Crystal record: Nb4ZnGaC2 (P-6m2)

This crystal was derived from Nb4ZnAlC2 (P-6m2) by replacing Al by Ga.

The DFT code relaxed the cell in PBEsol, with the DFT code's soft PAW datasets, plane waves to 420 eV, Gaussian smearing of 0.1 eV. A copy was also relaxed with the hybrid HSE06 and the machine-learned potential SevenNet-0.

Computing times, on virtual CPUs of a shared AMD EPYC server
Method | k-points | One run
PBEsol | 13×13×3 | 24 s on 1 CPU
r2SCAN | 13×13×3 | 58 s on 1 CPU
HSE06 | 11×11×3 | 39 s on 6 CPUs
HSEsol | 11×11×3 | 40 s on 6 CPUs
SevenNet-0 | n/a | under 1 s on 1 CPU
PBEsol+DMFT (w2dynamics) | 16×16×4 | not given
One run is the wall time to compute the 8-atom cell from scratch, at fixed geometry with those k-points, plus any analysis of its bands, orbitals and charges, which differs between methods. DMFT's k-points and times are for primitive cells, which can have fewer atoms, and one run covers its bands and all the iterations of its loop.

The formation energy's elemental references include diamond-cubic C. The resistivity is only the part that phonons cause in a perfect, ordered crystal, by the Boltzmann equation with harmonic phonons and no thermal expansion. In tests, half of 74 compounds measured 1.1 to 2 times r2SCAN's value, or 1.2 to 2.1 times PBEsol's, in part from their defects. A quarter measured more, carbides often several times as much, and a few about a third less than was computed. The mean over directions is the inverse of the mean conductivity, and is near a polycrystal's value. HSE06 tends to make a metal's bands too wide and its moments too large, so a GGA is often nearer to measurement.

The crystal is hexagonal (P-6m2). Its primitive cell in POSCAR format:
Nb4ZnGaC2
1.0
3.1281 0 0
-1.564 2.709 0
0 0 13.4467
C Ga Zn Nb
2 1 1 4
Direct
0.6667 0.3333 0.2491
0.6667 0.3333 0.7509
0.3333 0.6667 0.5
0 0 0
0 0 0.3392
0 0 0.6608
0.3333 0.6667 0.1622
0.3333 0.6667 0.8378

At 0 K, PBEsol finds no imaginary vibration in a supercell of 400 atoms.

Property | PBEsol | HSE06 | SevenNet-0
Formation energy (eV/atom) | −0.522 | −0.591 | −0.485
Volume per atom (Å³) | 14.24 | 14.42 | 14.82
Resistivity from phonons at 300 K (mean over directions), in μΩ cm | 36.8 | n/a | n/a
Bulk modulus (GPa) | 180 | n/a | 146

It has no band gap in PBEsol, and the states at the Fermi level are mainly Nb d. It has none in HSE06 or HSEsol either. Dynamical mean-field theory (PBEsol+DMFT in w2dynamics; U = 3 eV and J = 0.48 eV on Nb d) describes the paramagnet at 600 K. Such results depend on U and J. The paramagnet is a Fermi liquid. It has a mass enhancement of 1.1 and no large unscreened d moment.